Relaxed structures: Ga5AlP4As2

The amount of Zn in Ga5AlP4As2 was varied, by putting it in place of one Ga atom (site 2 of 5) in cells of 48 and 12 atoms. In each cell the atoms and the lattice relaxed.

Zn substituting for Ga (site 2 of 5) in Ga5AlP4As2 (P3m1), 5% Zn, relaxed in PBEsol (VASP):
{"group": "P3m1", "cell": {"a": 7.759, "c": 19.26}, "sites": [["Al", "1a", 0, 0, 0.3323], ["Al", "3d", 0.5002, 0.0004, 0.3328], ["As", "1a", 0, 0, 0.4605], ["As", "1c", "2/3", "1/3", 0.286], ["As", "3d", 0.167, 0.334, 0.2869], ["As", "3d", 0.5001, 0.0001, 0.4608], ["Ga", "1a", 0, 0, 0.6718], ["Ga", "1c", "2/3", "1/3", 0.1574], ["Ga", "1c", "2/3", "1/3", 0.5084], ["Ga", "1c", "2/3", "1/3", 0.8343], ["Ga", "3d", 0.0047, 0.5024, 0.9951], ["Ga", "3d", 0.1652, 0.3304, 0.1587], ["Ga", "3d", 0.1665, 0.3331, 0.5084], ["Ga", "3d", 0.1672, 0.3344, 0.835], ["Ga", "3d", 0.5, 0, 0.6712], ["P", "1a", 0, 0, 0.1191], ["P", "1a", 0, 0, 0.7939], ["P", "1c", "2/3", "1/3", 0.6303], ["P", "1c", "2/3", "1/3", 0.957], ["P", "3d", 0.0001, 0.5, 0.7933], ["P", "3d", 0.0012, 0.5006, 0.1189], ["P", "3d", 0.1649, 0.3299, 0.9566], ["P", "3d", 0.1666, 0.3331, 0.6303], ["Zn", "1a", 0, 0, 0.9971]]}

Zn substituting for Ga (site 2 of 5) in Ga5AlP4As2 (P3m1), 20% Zn, relaxed in PBEsol (VASP):
12
Lattice="3.8624 0 0 -1.9312 3.3449 0 0 0 19.3575" pbc="T T T"
P 0 2.23 2.295
Ga 1.931 1.115 3.061
As 1.931 1.115 5.546
Al 0 2.23 6.454
As 0 2.23 8.921
Ga 1.931 1.115 9.85
P 1.931 1.115 12.196
Ga 0 2.23 12.997
P 0 2.23 15.346
Ga 1.931 1.115 16.17
P 1.931 1.115 18.489
Zn 0 2.23 19.3
